SnPbHf2O6 (Amm2)

SnPbHf2O6 was derived from BaSrHf2O6 (Amm2; itself made from BaTiO3 by substitution) by replacing Ba by Sn, then replacing Sr by Pb.

Method
Our DFT code relaxed the cell in PBE, with our DFT code's soft PAW datasets, plane waves to 420 eV, Gaussian smearing of 0.02 eV. That geometry also served for the hybrid PBE0@PBE (GPAW). A copy was also relaxed with the machine-learned potential SevenNet-l3i5.

Computing times, on virtual CPUs of a shared Intel Xeon (Granite Rapids) server
Method | k-points | One run
PBE (our DFT code) | 3×6×6 | 34 s on 1 CPU
r2SCAN (our DFT code) | 3×6×6 | 50 s on 1 CPU
PBE0@PBE (GPAW) | 2×3×3 | not given
SevenNet-l3i5 | n/a | under 1 s on 1 CPU
One run is the wall time to compute the 10-atom cell from scratch, at fixed geometry with those k-points, plus any analysis of its bands, orbitals and charges, which differs between methods.

A machine-learned potential finds that this structure, once disturbed, distorts and gains at least 14 meV per atom. The PBE0@PBE k-mesh misses a band edge, which was reached by a step of 0.72 eV along the PBE bands. Spin-orbit coupling is left out of the properties listed below, though the crystal holds Pb.

Properties
Band gap (eV): PBE gives 2.35, PBE0@PBE gives 4.02
Formation energy (eV/atom): PBE gives −2.480, SevenNet-l3i5 gives −2.545
Volume per atom (Å³): PBE gives 14.70, SevenNet-l3i5 gives 14.56
Harmonic-mean electron mass (m_e): PBE gives 0.362

In PBE the gap is indirect; the valence edge is mainly O p; the conduction edge is mainly Pb p, Sn p and O s.

Stability
At 0 K, PBE finds it unstable, with imaginary vibration at the zone centre (down to 100i cm⁻¹).

Structure
data_SnPbHf2O6
_symmetry_space_group_name_H-M 'Amm2'
_symmetry_Int_Tables_number 38
_cell_length_a 8.26
_cell_length_b 5.889
_cell_length_c 6.042
_cell_angle_alpha 90
_cell_angle_beta 90
_cell_angle_gamma 90
loop_
_atom_site_label
_atom_site_fract_x
_atom_site_fract_y
_atom_site_fract_z
O1 0.251 0.2338 0.2196
O2 0 0 0.4625
O3 0.5 0 0.4502
Pb1 0 0 0.0629
Sn1 0.5 0 0.0884
Hf1 0.2499 0 0.5086